Relaxed structures: TiV2MoN4

One point defect at a time was put into TiV2MoN4: V vacancy (site 1 of 2); V vacancy (site 2 of 2); Ti-on-V antisite (site 2 of 2). The perfect cell has 32 atoms. Its lattice was held, and the atoms relaxed.

A neutral V vacancy (site 1 of 2) in TiV2MoN4 (P3m1), 32-atom cell, relaxed in r2SCAN:
{"group": "P3m1", "cell": {"a": 5.615, "c": 10.783}, "sites": [["Mo", "1a", 0, 0, 0.7475], ["Mo", "3d", 0.5012, 0.0025, 0.7471], ["N", "1b", "1/3", "2/3", 0.6195], ["N", "1b", "1/3", "2/3", 0.8751], ["N", "1c", "2/3", "1/3", 0.1354], ["N", "1c", "2/3", "1/3", 0.3708], ["N", "3d", 0.174, 0.348, 0.3781], ["N", "3d", 0.1772, 0.3544, 0.1268], ["N", "3d", 0.3317, 0.1658, 0.8755], ["N", "3d", 0.3323, 0.1662, 0.619], ["Ti", "1a", 0, 0, 0.0317], ["Ti", "3d", 0.5, 0, 0.0065], ["V", "1a", 0, 0, 0.4739], ["V", "3d", 0.0118, 0.5059, 0.252], ["V", "3d", 0.5004, 0.0009, 0.4928]]}

A neutral V vacancy (site 1 of 2) in TiV2MoN4 (P3m1), 32-atom cell, relaxed in PBEsol:
{"group": "P3m1", "cell": {"a": 5.569, "c": 10.757}, "sites": [["Mo", "1a", 0, 0, 0.7473], ["Mo", "3d", 0.5011, 0.0022, 0.7471], ["N", "1b", "1/3", "2/3", 0.6192], ["N", "1b", "1/3", "2/3", 0.8744], ["N", "1c", "2/3", "1/3", 0.1365], ["N", "1c", "2/3", "1/3", 0.3706], ["N", "3d", 0.1742, 0.3484, 0.3774], ["N", "3d", 0.1778, 0.3556, 0.1285], ["N", "3d", 0.3314, 0.1657, 0.875], ["N", "3d", 0.3325, 0.1662, 0.6189], ["Ti", "1a", 0, 0, 0.0289], ["Ti", "3d", 0.0002, 0.5001, 0.0066], ["V", "1a", 0, 0, 0.4758], ["V", "3d", 0.0011, 0.5006, 0.4927], ["V", "3d", 0.0106, 0.5053, 0.2518]]}

A neutral V vacancy (site 2 of 2) in TiV2MoN4 (P3m1), 32-atom cell, relaxed in r2SCAN:
{"group": "P3m1", "cell": {"a": 5.615, "c": 10.783}, "sites": [["Mo", "1a", 0, 0, 0.7408], ["Mo", "3d", 0.5019, 0.0038, 0.7471], ["N", "1b", "1/3", "2/3", 0.6223], ["N", "1b", "1/3", "2/3", 0.8733], ["N", "1c", "2/3", "1/3", 0.1311], ["N", "1c", "2/3", "1/3", 0.3739], ["N", "3d", 0.1657, 0.3314, 0.1335], ["N", "3d", 0.1723, 0.3445, 0.3711], ["N", "3d", 0.3322, 0.1661, 0.8728], ["N", "3d", 0.3411, 0.1706, 0.624], ["Ti", "1a", 0, 0, 0.0071], ["Ti", "3d", 0.0009, 0.5005, 0.0071], ["V", "1a", 0, 0, 0.2599], ["V", "3d", 0.0345, 0.5172, 0.49], ["V", "3d", 0.5004, 0.0007, 0.2537]]}

A neutral V vacancy (site 2 of 2) in TiV2MoN4 (P3m1), 32-atom cell, relaxed in PBEsol:
{"group": "P3m1", "cell": {"a": 5.569, "c": 10.757}, "sites": [["Mo", "1a", 0, 0, 0.7405], ["Mo", "3d", 0.5016, 0.0032, 0.7465], ["N", "1b", "1/3", "2/3", 0.6199], ["N", "1b", "1/3", "2/3", 0.8725], ["N", "1c", "2/3", "1/3", 0.1329], ["N", "1c", "2/3", "1/3", 0.375], ["N", "3d", 0.1656, 0.3312, 0.1352], ["N", "3d", 0.1723, 0.3447, 0.3716], ["N", "3d", 0.3324, 0.1662, 0.8723], ["N", "3d", 0.3403, 0.1702, 0.6226], ["Ti", "1a", 0, 0, 0.0067], ["Ti", "3d", 0.0003, 0.5001, 0.0069], ["V", "1a", 0, 0, 0.2598], ["V", "3d", 0, 0.5, 0.2539], ["V", "3d", 0.0266, 0.5133, 0.4907]]}

A neutral Ti-on-V antisite (site 2 of 2) in TiV2MoN4 (P3m1), 32-atom cell, relaxed in r2SCAN:
{"group": "P3m1", "cell": {"a": 5.615, "c": 10.783}, "sites": [["Mo", "1a", 0, 0, 0.7477], ["Mo", "3d", 0.5005, 0.001, 0.7479], ["N", "1b", "1/3", "2/3", 0.6182], ["N", "1b", "1/3", "2/3", 0.8761], ["N", "1c", "2/3", "1/3", 0.1332], ["N", "1c", "2/3", "1/3", 0.3736], ["N", "3d", 0.1669, 0.3337, 0.1328], ["N", "3d", 0.1682, 0.3364, 0.3717], ["N", "3d", 0.3335, 0.1668, 0.8762], ["N", "3d", 0.336, 0.168, 0.6189], ["Ti", "1a", 0, 0, 0.0064], ["Ti", "1a", 0, 0, 0.4924], ["Ti", "3d", 0.5, 0.0001, 0.0065], ["V", "1a", 0, 0, 0.2515], ["V", "3d", 0.0006, 0.5003, 0.2524], ["V", "3d", 0.0013, 0.5007, 0.4939]]}

A neutral Ti-on-V antisite (site 2 of 2) in TiV2MoN4 (P3m1), 32-atom cell, relaxed in PBEsol:
{"group": "P3m1", "cell": {"a": 5.569, "c": 10.757}, "sites": [["Mo", "1a", 0, 0, 0.7476], ["Mo", "3d", 0.5003, 0.0006, 0.7478], ["N", "1b", "1/3", "2/3", 0.6183], ["N", "1b", "1/3", "2/3", 0.8752], ["N", "1c", "2/3", "1/3", 0.1342], ["N", "1c", "2/3", "1/3", 0.373], ["N", "3d", 0.1668, 0.3337, 0.1339], ["N", "3d", 0.1684, 0.3368, 0.3713], ["N", "3d", 0.3335, 0.1667, 0.8753], ["N", "3d", 0.3363, 0.1681, 0.6192], ["Ti", "1a", 0, 0, 0.0064], ["Ti", "1a", 0, 0, 0.4928], ["Ti", "3d", 0.5, 0, 0.0065], ["V", "1a", 0, 0, 0.2517], ["V", "3d", 0.0003, 0.5002, 0.4938], ["V", "3d", 0.0006, 0.5003, 0.2524]]}
